Relaxed structures: Cu2InAlO4

In Cu2InAlO4, every O atom was replaced by S or Se. Each began in the structure of Cu2InAlO4, and the atoms and the lattice relaxed within its symmetry.

Cu2InAlO4 (P-3m1), relaxed in r2SCAN (VASP):
{"group": "P-3m1", "cell": {"a": 3.066, "c": 11.577}, "sites": [["Al", "1a", 0, 0, 0], ["Cu", "2d", "1/3", "2/3", 0.238], ["In", "1b", 0, 0, 0.5], ["O", "2d", "1/3", "2/3", 0.0779], ["O", "2d", "1/3", "2/3", 0.3975]]}

Cu2InAlO4 (P-3m1), relaxed in LDA+U (SIESTA):
{"group": "P-3m1", "cell": {"a": 3.039, "c": 11.499}, "sites": [["Al", "1a", 0, 0, 0], ["Cu", "2d", "1/3", "2/3", 0.2378], ["In", "1b", 0, 0, 0.5], ["O", "2d", "1/3", "2/3", 0.0783], ["O", "2d", "1/3", "2/3", 0.3966]]}

Cu2InAlS4 (P-3m1), relaxed in PBE (Quantum ESPRESSO):
{"group": "P-3m1", "cell": {"a": 3.737, "c": 13.946}, "sites": [["Al", "1a", 0, 0, 0], ["Cu", "2d", "1/3", "2/3", 0.2424], ["In", "1b", 0, 0, 0.5], ["S", "2d", "1/3", "2/3", 0.0886], ["S", "2d", "1/3", "2/3", 0.3956]]}

Cu2InAlS4 (P-3m1), relaxed in PBEsol (VASP):
{"group": "P-3m1", "cell": {"a": 3.683, "c": 13.821}, "sites": [["Al", "1a", 0, 0, 0], ["Cu", "2d", "1/3", "2/3", 0.2425], ["In", "1b", 0, 0, 0.5], ["S", "2d", "1/3", "2/3", 0.0892], ["S", "2d", "1/3", "2/3", 0.3952]]}

Cu2InAlS4 (P-3m1), relaxed in r2SCAN (VASP):
{"group": "P-3m1", "cell": {"a": 3.699, "c": 13.885}, "sites": [["Al", "1a", 0, 0, 0], ["Cu", "2d", "1/3", "2/3", 0.2423], ["In", "1b", 0, 0, 0.5], ["S", "2d", "1/3", "2/3", 0.089], ["S", "2d", "1/3", "2/3", 0.3952]]}

Cu2InAlS4 (P-3m1), relaxed in LDA+U (SIESTA):
{"group": "P-3m1", "cell": {"a": 3.656, "c": 13.894}, "sites": [["Al", "1a", 0, 0, 0], ["Cu", "2d", "1/3", "2/3", 0.2427], ["In", "1b", 0, 0, 0.5], ["S", "2d", "1/3", "2/3", 0.089], ["S", "2d", "1/3", "2/3", 0.3957]]}

Cu2InAlSe4 (P-3m1), relaxed in PBE (Quantum ESPRESSO):
{"group": "P-3m1", "cell": {"a": 3.948, "c": 14.737}, "sites": [["Al", "1a", 0, 0, 0], ["Cu", "2d", "1/3", "2/3", 0.2431], ["In", "1b", 0, 0, 0.5], ["Se", "2d", "1/3", "2/3", 0.0891], ["Se", "2d", "1/3", "2/3", 0.3967]]}

Cu2InAlSe4 (P-3m1), relaxed in PBEsol (VASP):
{"group": "P-3m1", "cell": {"a": 3.884, "c": 14.594}, "sites": [["Al", "1a", 0, 0, 0], ["Cu", "2d", "1/3", "2/3", 0.2433], ["In", "1b", 0, 0, 0.5], ["Se", "2d", "1/3", "2/3", 0.0897], ["Se", "2d", "1/3", "2/3", 0.3964]]}

Cu2InAlSe4 (P-3m1), relaxed in r2SCAN (VASP):
{"group": "P-3m1", "cell": {"a": 3.899, "c": 14.657}, "sites": [["Al", "1a", 0, 0, 0], ["Cu", "2d", "1/3", "2/3", 0.2432], ["In", "1b", 0, 0, 0.5], ["Se", "2d", "1/3", "2/3", 0.0897], ["Se", "2d", "1/3", "2/3", 0.3964]]}

Cu2InAlSe4 (P-3m1), relaxed in LDA+U (SIESTA):
{"group": "P-3m1", "cell": {"a": 3.85, "c": 14.713}, "sites": [["Al", "1a", 0, 0, 0], ["Cu", "2d", "1/3", "2/3", 0.2434], ["In", "1b", 0, 0, 0.5], ["Se", "2d", "1/3", "2/3", 0.0894], ["Se", "2d", "1/3", "2/3", 0.3971]]}
